Relaxed structures: Pb5CdSe3Te3

Biaxial strain was applied to Pb5CdSe3Te3 in the (11-20) plane. Positive strain is tensile. Indices refer to the conventional cell of the ordered crystal (P3m1). The atoms and the rest of the lattice relaxed, so that the only stress is the imposed one.

Pb5CdSe3Te3 (P3m1), -1.5% biaxial strain in the (11-20) plane, relaxed in HSE06 (VASP):
{"group": "Cm", "cell": {"a": 7.561, "b": 4.511, "c": 21.339, "beta": 90.0}, "sites": [["Cd", "2a", 0.1722, 0.5, 0.5837], ["Pb", "2a", 0.002, 0, 0.7514], ["Pb", "2a", 0.1685, 0.5, 0.0716], ["Pb", "2a", 0.3293, 0, 0.4339], ["Pb", "2a", 0.3355, 0, 0.9113], ["Pb", "2a", 0.4969, 0.5, 0.2529], ["Se", "2a", 0.0029, 0, 0.9907], ["Se", "2a", 0.1748, 0.5, 0.8297], ["Se", "2a", 0.4829, 0.5, 0.513], ["Te", "2a", 0.1569, 0.5, 0.3421], ["Te", "2a", 0.3303, 0, 0.1614], ["Te", "2a", 0.3476, 0, 0.6583]]}

Pb5CdSe3Te3 (P3m1), -1.5% biaxial strain in the (11-20) plane, relaxed in PBEsol (GPAW):
{"group": "Cm", "cell": {"a": 7.469, "b": 4.445, "c": 21.032, "beta": 90.0}, "sites": [["Cd", "2a", 0.1686, 0.5, 0.5826], ["Pb", "2a", 0.0021, 0, 0.7507], ["Pb", "2a", 0.168, 0.5, 0.0705], ["Pb", "2a", 0.3293, 0, 0.4343], ["Pb", "2a", 0.3355, 0, 0.9102], ["Pb", "2a", 0.4977, 0.5, 0.2526], ["Se", "2a", 0.0022, 0, 0.991], ["Se", "2a", 0.1717, 0.5, 0.83], ["Se", "2a", 0.4905, 0.5, 0.515], ["Te", "2a", 0.161, 0.5, 0.3433], ["Te", "2a", 0.3319, 0, 0.1617], ["Te", "2a", 0.3414, 0, 0.6581]]}

Pb5CdSe3Te3 (P3m1), -1.5% biaxial strain in the (11-20) plane, relaxed in r2SCAN (VASP):
{"group": "Cm", "cell": {"a": 7.576, "b": 4.516, "c": 21.39, "beta": 90.0}, "sites": [["Cd", "2a", 0.1705, 0.5, 0.5831], ["Pb", "2a", 0.0018, 0, 0.7512], ["Pb", "2a", 0.1685, 0.5, 0.071], ["Pb", "2a", 0.3293, 0, 0.4339], ["Pb", "2a", 0.3356, 0, 0.9108], ["Pb", "2a", 0.4973, 0.5, 0.2527], ["Se", "2a", 0.0028, 0, 0.9908], ["Se", "2a", 0.1737, 0.5, 0.8302], ["Se", "2a", 0.4858, 0.5, 0.5137], ["Te", "2a", 0.1586, 0.5, 0.3426], ["Te", "2a", 0.3311, 0, 0.1614], ["Te", "2a", 0.3452, 0, 0.6586]]}

Pb5CdSe3Te3 (P3m1), -3% biaxial strain in the (11-20) plane, relaxed in HSE06 (VASP):
{"group": "Cm", "cell": {"a": 7.446, "b": 4.583, "c": 21.014, "beta": 90.0}, "sites": [["Cd", "2a", 0.1741, 0.5, 0.5843], ["Pb", "2a", 0.0045, 0, 0.7517], ["Pb", "2a", 0.1704, 0.5, 0.0715], ["Pb", "2a", 0.3241, 0, 0.434], ["Pb", "2a", 0.3384, 0, 0.9114], ["Pb", "2a", 0.4944, 0.5, 0.2528], ["Se", "2a", 0.005, 0, 0.9906], ["Se", "2a", 0.179, 0.5, 0.8299], ["Se", "2a", 0.4752, 0.5, 0.5121], ["Te", "2a", 0.1517, 0.5, 0.3419], ["Te", "2a", 0.3293, 0, 0.1611], ["Te", "2a", 0.354, 0, 0.6588]]}

Pb5CdSe3Te3 (P3m1), -3% biaxial strain in the (11-20) plane, relaxed in PBEsol (GPAW):
{"group": "Cm", "cell": {"a": 7.355, "b": 4.514, "c": 20.712, "beta": 90.0}, "sites": [["Cd", "2a", 0.1698, 0.5, 0.5828], ["Pb", "2a", 0.0043, 0, 0.7508], ["Pb", "2a", 0.1692, 0.5, 0.0703], ["Pb", "2a", 0.3254, 0, 0.4346], ["Pb", "2a", 0.3376, 0, 0.91], ["Pb", "2a", 0.4956, 0.5, 0.2528], ["Se", "2a", 0.0041, 0, 0.9907], ["Se", "2a", 0.1757, 0.5, 0.83], ["Se", "2a", 0.4835, 0.5, 0.5146], ["Te", "2a", 0.1566, 0.5, 0.3434], ["Te", "2a", 0.3309, 0, 0.1615], ["Te", "2a", 0.3473, 0, 0.6584]]}

Pb5CdSe3Te3 (P3m1), -3% biaxial strain in the (11-20) plane, relaxed in r2SCAN (VASP):
{"group": "Cm", "cell": {"a": 7.461, "b": 4.589, "c": 21.064, "beta": 90.0}, "sites": [["Cd", "2a", 0.1723, 0.5, 0.5837], ["Pb", "2a", 0.0043, 0, 0.7515], ["Pb", "2a", 0.1702, 0.5, 0.0708], ["Pb", "2a", 0.3243, 0, 0.4341], ["Pb", "2a", 0.3382, 0, 0.9109], ["Pb", "2a", 0.4947, 0.5, 0.2526], ["Se", "2a", 0.005, 0, 0.9906], ["Se", "2a", 0.1783, 0.5, 0.8304], ["Se", "2a", 0.4776, 0.5, 0.5129], ["Te", "2a", 0.1532, 0.5, 0.3423], ["Te", "2a", 0.3298, 0, 0.1611], ["Te", "2a", 0.3522, 0, 0.659]]}

Pb5CdSe3Te3 (P3m1), -4.5% biaxial strain in the (11-20) plane, relaxed in HSE06 (VASP):
{"group": "Cm", "cell": {"a": 7.331, "b": 4.652, "c": 20.689, "beta": 90.0}, "sites": [["Cd", "2a", 0.1756, 0.5, 0.5849], ["Pb", "2a", 0.0067, 0, 0.7519], ["Pb", "2a", 0.1718, 0.5, 0.0713], ["Pb", "2a", 0.3201, 0, 0.4342], ["Pb", "2a", 0.3406, 0, 0.9114], ["Pb", "2a", 0.4925, 0.5, 0.2528], ["Se", "2a", 0.0064, 0, 0.9904], ["Se", "2a", 0.1815, 0.5, 0.8301], ["Se", "2a", 0.4705, 0.5, 0.5113], ["Te", "2a", 0.1481, 0.5, 0.3416], ["Te", "2a", 0.3286, 0, 0.1609], ["Te", "2a", 0.3576, 0, 0.6593]]}

Pb5CdSe3Te3 (P3m1), -4.5% biaxial strain in the (11-20) plane, relaxed in PBEsol (GPAW):
{"group": "Cm", "cell": {"a": 7.241, "b": 4.585, "c": 20.391, "beta": 90.0}, "sites": [["Cd", "2a", 0.1705, 0.5, 0.5832], ["Pb", "2a", 0.0064, 0, 0.7512], ["Pb", "2a", 0.1701, 0.5, 0.07], ["Pb", "2a", 0.322, 0, 0.4348], ["Pb", "2a", 0.3394, 0, 0.9101], ["Pb", "2a", 0.4939, 0.5, 0.2526], ["Se", "2a", 0.0056, 0, 0.9906], ["Se", "2a", 0.1788, 0.5, 0.8303], ["Se", "2a", 0.4785, 0.5, 0.514], ["Te", "2a", 0.1531, 0.5, 0.3432], ["Te", "2a", 0.3301, 0, 0.1612], ["Te", "2a", 0.3515, 0, 0.6589]]}

Pb5CdSe3Te3 (P3m1), -4.5% biaxial strain in the (11-20) plane, relaxed in r2SCAN (VASP):
{"group": "Cm", "cell": {"a": 7.345, "b": 4.66, "c": 20.738, "beta": 90.0}, "sites": [["Cd", "2a", 0.1735, 0.5, 0.5842], ["Pb", "2a", 0.0065, 0, 0.7518], ["Pb", "2a", 0.1715, 0.5, 0.0707], ["Pb", "2a", 0.3203, 0, 0.4343], ["Pb", "2a", 0.3404, 0, 0.9109], ["Pb", "2a", 0.4928, 0.5, 0.2526], ["Se", "2a", 0.0065, 0, 0.9904], ["Se", "2a", 0.1813, 0.5, 0.8306], ["Se", "2a", 0.4724, 0.5, 0.5121], ["Te", "2a", 0.1494, 0.5, 0.3421], ["Te", "2a", 0.3291, 0, 0.1608], ["Te", "2a", 0.3562, 0, 0.6596]]}

Pb5CdSe3Te3 (P3m1), -4.5% biaxial strain in the (11-20) plane, other dimensions held, relaxed in HSE06 (VASP):
{"group": "Cm", "cell": {"a": 7.331, "b": 4.432, "c": 20.689, "beta": 90.0}, "sites": [["Cd", "2a", 0.1681, 0.5, 0.5822], ["Pb", "2a", 0.0029, 0, 0.7509], ["Pb", "2a", 0.1689, 0.5, 0.0704], ["Pb", "2a", 0.3273, 0, 0.434], ["Pb", "2a", 0.3367, 0, 0.9103], ["Pb", "2a", 0.4969, 0.5, 0.2524], ["Se", "2a", 0.0032, 0, 0.991], ["Se", "2a", 0.1731, 0.5, 0.8303], ["Se", "2a", 0.4884, 0.5, 0.5144], ["Te", "2a", 0.1596, 0.5, 0.3432], ["Te", "2a", 0.3319, 0, 0.1617], ["Te", "2a", 0.3432, 0, 0.659]]}

Pb5CdSe3Te3 (P3m1), -4.5% biaxial strain in the (11-20) plane, other dimensions held, relaxed in PBEsol (GPAW):
{"group": "Cm", "cell": {"a": 7.241, "b": 4.378, "c": 20.391, "beta": 90.0}, "sites": [["Cd", "2a", 0.1676, 0.5, 0.5821], ["Pb", "2a", 0.0032, 0, 0.7508], ["Pb", "2a", 0.1681, 0.5, 0.0698], ["Pb", "2a", 0.328, 0, 0.4348], ["Pb", "2a", 0.3362, 0, 0.9097], ["Pb", "2a", 0.4972, 0.5, 0.2527], ["Se", "2a", 0.0026, 0, 0.9907], ["Se", "2a", 0.1722, 0.5, 0.8301], ["Se", "2a", 0.4909, 0.5, 0.5155], ["Te", "2a", 0.1609, 0.5, 0.3439], ["Te", "2a", 0.332, 0, 0.1615], ["Te", "2a", 0.3413, 0, 0.6585]]}

Pb5CdSe3Te3 (P3m1), -4.5% biaxial strain in the (11-20) plane, other dimensions held, relaxed in r2SCAN (VASP):
{"group": "Cm", "cell": {"a": 7.345, "b": 4.441, "c": 20.738, "beta": 90.0}, "sites": [["Cd", "2a", 0.1681, 0.5, 0.5822], ["Pb", "2a", 0.003, 0, 0.751], ["Pb", "2a", 0.1686, 0.5, 0.0701], ["Pb", "2a", 0.3273, 0, 0.4342], ["Pb", "2a", 0.3365, 0, 0.9102], ["Pb", "2a", 0.4969, 0.5, 0.2524], ["Se", "2a", 0.003, 0, 0.9909], ["Se", "2a", 0.1729, 0.5, 0.8305], ["Se", "2a", 0.489, 0.5, 0.5145], ["Te", "2a", 0.1599, 0.5, 0.3433], ["Te", "2a", 0.3319, 0, 0.1615], ["Te", "2a", 0.3428, 0, 0.6592]]}
